Cubic In2Ge from first principles

In2Ge was built from Mg2Pb (Fm-3m) by replacing Mg by In, then replacing Pb by Ge.

How was it computed?
The geometry is from r2SCAN (VASP, 500 eV cutoff) under symmetry constraints. Values from PBEsol (Quantum ESPRESSO), the machine-learned potential PET-MAD-S 1.6 and LDA (GPAW) follow a separate relaxation.

Computing times, on virtual CPUs of a shared Intel Xeon server
Method | k-points | One run
r2SCAN (VASP) | 10×10×10 | not given
r2SCAN (GPAW) | 10×10×10 | 2.6 min on 2 CPUs
PBEsol (Quantum ESPRESSO) | 10×10×10 | not given
LDA (GPAW) | 10×10×10 | 35 s on 2 CPUs
rSCAN (GPAW) | 10×10×10 | 1.7 min on 2 CPUs
PET-MAD-S 1.6 | n/a | under 1 s on 1 CPU
One run is the wall time to compute the 3-atom cell from scratch, at fixed geometry with those k-points, plus any analysis of its bands, orbitals and charges, which differs between methods.

The density of states is a broadened average over interpolated bands, and can be 20% or more from the value at the Fermi level itself.

Where are the atoms?
The crystal is cubic (Fm-3m). Its primitive cell in fractional coordinates:
a, b, c = 4.829, 4.829, 4.829 Å; α, β, γ = 60°, 60°, 60°
In 0.75 0.75 0.75
In 0.25 0.25 0.25
Ge 0 0 0

What does the calculation predict?
Formation energy (eV/atom): r2SCAN gives 0.117, PBEsol gives 0.106, PET-MAD-S 1.6 gives 0.126, LDA gives 0.109
Volume per atom (Å³): r2SCAN gives 26.54, PBEsol gives 25.63, PET-MAD-S 1.6 gives 26.51, LDA gives 24.91
Bulk modulus (GPa): PBEsol gives 50
Density of states at E_F (states/eV per atom): r2SCAN gives 0.23, PBEsol gives 0.23, LDA gives 0.22
Shear modulus (GPa): PBEsol gives 4
Debye temperature from elasticity (K): PBEsol gives 92
Highest phonon at Γ (cm⁻¹): PBEsol gives 122, PET-MAD-S 1.6 gives 119

It has no band gap in r2SCAN. With 13×13×13 k-points in place of 10×10×10, r2SCAN gives a density of states at E_F of 0.28 states/eV per atom.

What is known of its stability?
At 0 K, PBEsol finds no imaginary vibration at the zone centre, though PET-MAD-S 1.6 finds almost no stiffness against one strain. In r2SCAN it is unstable against its elements.